Relaxed structures: Ba4AlInSn2As2

In Ba4AlInSn2As2, every As atom was replaced by P, Sb or Bi. Each began in the structure of Ba4AlInSn2As2, and the atoms and the lattice relaxed within its symmetry.

Ba4AlInSn2As2 (Pm), relaxed in PBEsol (VASP):
{"group": "Pm", "cell": {"a": 8.018, "b": 4.675, "c": 9.794, "beta": 105.81}, "sites": [["Al", "1a", 0.4735, 0, 0.2731], ["As", "1a", 0.1666, 0, 0.1739], ["As", "1b", 0.851, 0.5, 0.8321], ["Ba", "1a", 0.7652, 0, 0.0347], ["Ba", "1a", 0.8215, 0, 0.5996], ["Ba", "1b", 0.1765, 0.5, 0.399], ["Ba", "1b", 0.2455, 0.5, 0.9698], ["In", "1b", 0.5222, 0.5, 0.7176], ["Sn", "1a", 0.3185, 0, 0.693], ["Sn", "1b", 0.6595, 0.5, 0.3071]]}

Ba4AlInSn2Sb2 (Pm), held on the lattice of Ba4AlInSn2As2, relaxed in PBEsol (VASP):
{"group": "Pm", "cell": {"a": 8.017, "b": 4.671, "c": 9.824, "beta": 105.94}, "sites": [["Al", "1a", 0.4723, 0, 0.373], ["Ba", "1a", 0.6937, 0, 0.1148], ["Ba", "1a", 0.8594, 0, 0.6632], ["Ba", "1b", 0.1409, 0.5, 0.3209], ["Ba", "1b", 0.2591, 0.5, 0.8705], ["In", "1b", 0.5334, 0.5, 0.6469], ["Sb", "1a", 0.2429, 0, 0.1086], ["Sb", "1b", 0.8132, 0.5, 0.9075], ["Sn", "1a", 0.3055, 0, 0.5981], ["Sn", "1b", 0.6795, 0.5, 0.3964]]}
